Relaxed structures: Li3AsO4

A uniaxial stress strained Li3AsO4 along [001]. Positive strain is tensile. Indices refer to the conventional cell of the ordered crystal (Pmn21). The atoms and the rest of the lattice relaxed, so that the only stress is the imposed one.

Li3AsO4 (Pmn21), -1.2% uniaxial strain along [001], relaxed in PBEsol (Quantum ESPRESSO):
{"group": "Pmn2_1", "cell": {"a": 6.301, "b": 5.412, "c": 4.91}, "sites": [["As", "2a", 0, 0.1701, 0.9977], ["Li", "2a", 0, 0.8344, 0.5066], ["Li", "4b", 0.2472, 0.669, 0.0067], ["O", "2a", 0, 0.1751, 0.6468], ["O", "2a", 0, 0.8681, 0.1081], ["O", "4b", 0.2244, 0.3212, 0.1103]]}

Li3AsO4 (Pmn21), +1.2% uniaxial strain along [001], relaxed in PBEsol (Quantum ESPRESSO):
{"group": "Pmn2_1", "cell": {"a": 6.265, "b": 5.385, "c": 5.03}, "sites": [["As", "2a", 0, 0.1704, 0.9973], ["Li", "2a", 0, 0.8357, 0.5035], ["Li", "4b", 0.2485, 0.6693, 0.0034], ["O", "2a", 0, 0.1756, 0.6544], ["O", "2a", 0, 0.8678, 0.1088], ["O", "4b", 0.225, 0.3214, 0.1112]]}

Li3AsO4 (Pmn21), +2.4% uniaxial strain along [001], relaxed in PBEsol (Quantum ESPRESSO):
{"group": "Pmn2_1", "cell": {"a": 6.249, "b": 5.373, "c": 5.089}, "sites": [["As", "2a", 0, 0.1705, 0.9971], ["Li", "2a", 0, 0.8364, 0.5023], ["Li", "4b", 0.2491, 0.6694, 0.0021], ["O", "2a", 0, 0.1759, 0.658], ["O", "2a", 0, 0.8677, 0.1088], ["O", "4b", 0.2253, 0.3215, 0.1114]]}

Li3AsO4 (Pmn21), +2.4% uniaxial strain along [001], other dimensions held, relaxed in PBEsol (Quantum ESPRESSO):
{"group": "Pmn2_1", "cell": {"a": 6.283, "b": 5.398, "c": 5.089}, "sites": [["As", "2a", 0, 0.1707, 0.9972], ["Li", "2a", 0, 0.837, 0.5027], ["Li", "4b", 0.2489, 0.6697, 0.0027], ["O", "2a", 0, 0.1762, 0.6578], ["O", "2a", 0, 0.8689, 0.1082], ["O", "4b", 0.2245, 0.3212, 0.1109]]}
